Relaxed structures: W4Se5Te3

The amount of I in W4Se5Te3 was varied, by putting it in place of one Te atom (site 2 of 3) in cells of 36 and 24 atoms. In each cell the atoms and the lattice relaxed.

W4Se5Te3 (P3m1), relaxed in PBE+D3(BJ) (GPAW):
{"group": "P3m1", "cell": {"a": 3.355, "c": 26.264}, "sites": [["Se", "1b", "1/3", "2/3", 0.3045], ["Se", "1b", "1/3", "2/3", 0.811], ["Se", "1b", "1/3", "2/3", 0.9372], ["Se", "1c", "2/3", "1/3", 0.1905], ["Se", "1c", "2/3", "1/3", 0.6966], ["Te", "1b", "1/3", "2/3", 0.4391], ["Te", "1c", "2/3", "1/3", 0.0559], ["Te", "1c", "2/3", "1/3", 0.562], ["W", "1b", "1/3", "2/3", 0.1279], ["W", "1b", "1/3", "2/3", 0.634], ["W", "1c", "2/3", "1/3", 0.3671], ["W", "1c", "2/3", "1/3", 0.8741]]}

W4Se5Te3 (P3m1), relaxed in optB88-vdW (CP2K):
{"group": "P3m1", "cell": {"a": 3.443, "c": 27.493}, "sites": [["Se", "1b", "1/3", "2/3", 0.3056], ["Se", "1b", "1/3", "2/3", 0.8137], ["Se", "1b", "1/3", "2/3", 0.9338], ["Se", "1c", "2/3", "1/3", 0.1876], ["Se", "1c", "2/3", "1/3", 0.6958], ["Te", "1b", "1/3", "2/3", 0.4341], ["Te", "1c", "2/3", "1/3", 0.0591], ["Te", "1c", "2/3", "1/3", 0.5672], ["W", "1b", "1/3", "2/3", 0.1281], ["W", "1b", "1/3", "2/3", 0.6363], ["W", "1c", "2/3", "1/3", 0.3651], ["W", "1c", "2/3", "1/3", 0.8737]]}

I substituting for Te (site 2 of 3) in W4Se5Te3 (P3m1), 11.1% I, relaxed in PBE+D3(BJ) (GPAW) (doubtful):
{"group": "P31m", "cell": {"a": 5.804, "c": 26.31}, "sites": [["I", "1a", 0, 0, 0.0554], ["Se", "1a", 0, 0, 0.188], ["Se", "1a", 0, 0, 0.6966], ["Se", "2b", "1/3", "2/3", 0.1926], ["Se", "2b", "1/3", "2/3", 0.6966], ["Se", "3c", 0, 0.6662, 0.8106], ["Se", "3c", 0, 0.667, 0.9367], ["Se", "3c", 0, 0.6671, 0.305], ["Te", "1a", 0, 0, 0.5621], ["Te", "2b", "1/3", "2/3", 0.0541], ["Te", "2b", "1/3", "2/3", 0.5621], ["Te", "3c", 0, 0.6665, 0.4396], ["W", "1a", 0, 0, 0.3676], ["W", "1a", 0, 0, 0.8735], ["W", "2b", "1/3", "2/3", 0.3675], ["W", "2b", "1/3", "2/3", 0.8737], ["W", "3c", 0, 0.6496, 0.1284], ["W", "3c", 0, 0.6665, 0.6341]]}

I substituting for Te (site 2 of 3) in W4Se5Te3 (P3m1), 11.1% I, relaxed in optB88-vdW (CP2K):
{"group": "P31m", "cell": {"a": 5.958, "c": 27.525}, "sites": [["I", "1a", 0, 0, 0.0579], ["Se", "1a", 0, 0, 0.1843], ["Se", "1a", 0, 0, 0.6958], ["Se", "2b", "1/3", "2/3", 0.1898], ["Se", "2b", "1/3", "2/3", 0.6959], ["Se", "3c", 0, 0.6663, 0.8138], ["Se", "3c", 0, 0.667, 0.3058], ["Se", "3c", 0, 0.667, 0.9338], ["Te", "1a", 0, 0, 0.5674], ["Te", "2b", "1/3", "2/3", 0.057], ["Te", "2b", "1/3", "2/3", 0.5674], ["Te", "3c", 0, 0.6665, 0.4343], ["W", "1a", 0, 0, 0.3653], ["W", "1a", 0, 0, 0.8737], ["W", "2b", "1/3", "2/3", 0.3653], ["W", "2b", "1/3", "2/3", 0.8738], ["W", "3c", 0, 0.6462, 0.1285], ["W", "3c", 0, 0.6665, 0.6364]]}

I substituting for Te (site 2 of 3) in W4Se5Te3 (P3m1), 16.7% I, relaxed in PBE+D3(BJ) (GPAW):
24
Lattice="3.3504 0 0 -1.6752 2.9015 0 0 0 52.8226" pbc="T T T"
I 1.675 0.967 1.402
W 0 1.934 3.492
Se 1.675 0.967 5.126
Se 0 1.934 8.139
W 1.675 0.967 9.786
Te 0 1.934 11.678
Te 1.675 0.967 14.9
W 0 1.934 16.794
Se 1.675 0.967 18.439
Se 0 1.934 21.448
W 1.675 0.967 23.107
Se 0 1.934 24.766
Te 1.675 0.967 27.891
W 0 1.934 29.785
Se 1.675 0.967 31.43
Se 0 1.934 34.43
W 1.675 0.967 36.077
Te 0 1.934 37.969
Te 1.675 0.967 41.199
W 0 1.934 43.093
Se 1.675 0.967 44.738
Se 0 1.934 47.734
W 1.675 0.967 49.394
Se 0 1.934 51.054

I substituting for Te (site 2 of 3) in W4Se5Te3 (P3m1), 16.7% I, relaxed in optB88-vdW (CP2K):
24
Lattice="3.4387 0 0 -1.7193 2.978 0 0 0 55.2979" pbc="T T T"
I 1.719 0.993 1.534
W 0 1.985 3.655
Se 1.719 0.993 5.273
Se 0 1.985 8.536
W 1.719 0.993 10.175
Te 0 1.985 12.074
Te 1.719 0.993 15.735
W 0 1.985 17.635
Se 1.719 0.993 19.273
Se 0 1.985 22.522
W 1.719 0.993 24.175
Se 0 1.985 25.828
Te 1.719 0.993 29.288
W 0 1.985 31.187
Se 1.719 0.993 32.825
Se 0 1.985 36.072
W 1.719 0.993 37.71
Te 0 1.985 39.609
Te 1.719 0.993 43.284
W 0 1.985 45.184
Se 1.719 0.993 46.822
Se 0 1.985 50.073
W 1.719 0.993 51.726
Se 0 1.985 53.381
